Pt6TeSe5 (R32)

This crystal was derived from MnTe (P63/mmc) by replacing 83.3% of the Te by Se in an ordered pattern, then replacing Mn by Pt.

The geometry is from PBE (VASP, 500 eV cutoff) under symmetry constraints. Values from the machine-learned potential MACE-MPA-0 follow a separate relaxation.

Computing times, on virtual CPUs of a shared server
Method | k-points | One run
PBE (VASP) | 6×6×6 | 4.5 min on 1 CPU
MACE-MPA-0 | n/a | under 1 s on 1 CPU
One run is the wall time to compute the 12-atom cell from scratch, at fixed geometry with those k-points, plus any analysis of its bands, orbitals and charges, which differs between methods.

The density of states is a broadened average over interpolated bands, and can be 20% or more from the value at the Fermi level itself.

The crystal is trigonal (R32). Its primitive cell in POSCAR format:
Pt6TeSe5
1.0
4.0694 0 5.5539
-2.0347 3.5242 5.5539
-2.0347 -3.5242 5.5539
Pt Se Te
6 5 1
Direct
0.9677 0.0286 0.0013
0.3619 0.3346 0.3011
0.668 0.6344 0.6953
0.1381 0.1989 0.1654
0.5323 0.4987 0.4714
0.832 0.8047 0.8656
0.057 0.4167 0.7763
0.443 0.7237 0.0833
0.75 0.1097 0.3903
0.5593 0.2259 0.8926
0.9407 0.6074 0.2741
0.25 0.9167 0.5833

Formation energy (eV/atom): PBE gives −0.089, MACE-MPA-0 gives −0.107
Volume per atom (Å³): PBE gives 19.91, MACE-MPA-0 gives 20.07
Density of states within 0.4 eV of E_F (states/eV per atom): PBE gives 0.53

It has no band gap in PBE, and the states at the Fermi level are mainly Pt d and Se p.

At 0 K, MACE-MPA-0 finds almost no stiffness against one strain.